Crystal record: Hg4Zn2Se3Te3 (Pm)

The starting structure is that of HgTe (F-43m), with 1/2 of the Te replaced by Se and 1/3 of the Hg replaced by Zn in one ordered arrangement.

We optimised the atoms and lattice with plane-wave PBEsol in VASP, keeping the symmetry. For comparison we relaxed it with the machine-learned potential PET-OMat-S.

Computing times, on virtual CPUs of a shared server
Method | k-points | One run
PBEsol (VASP) | 4×6×3 | 3.8 min on 4 CPUs
LAK (VASP) | 4×6×3 | 8.1 min on 16 CPUs
PET-OMat-S | n/a | 1.1 s on 1 CPU
One run is the wall time to compute the 12-atom cell from scratch, at fixed geometry with those k-points, plus any analysis of its bands, orbitals and charges, which differs between methods.

Property | PBEsol | PET-OMat-S
Formation energy (eV/atom) | −0.261 | −0.286
Volume per atom (Å³) | 29.38 | 31.24
Bulk modulus (GPa) | n/a | 39

It has no band gap in PBEsol.

At 0 K, PET-OMat-S finds no imaginary vibration in a supercell of 24 atoms.

The crystal is monoclinic (Pm). Its primitive cell in extended XYZ format, in Å:
12
Lattice="0 -0.0465 7.5495 4.3573 0 0 0 10.7183 0.0003" pbc="T T T"
Zn 2.179 0.177 3.795
Zn 2.179 3.441 6.351
Se 2.179 0.988 6.18
Se 2.179 4.27 1.146
Se 0 0.798 2.65
Te 2.179 8.237 3.714
Te 0 4.342 5.152
Te 0 8.098 0.025
Hg 0 0.122 7.547
Hg 2.179 6.905 1.248
Hg 0 3.456 2.502
Hg 0 7.119 4.989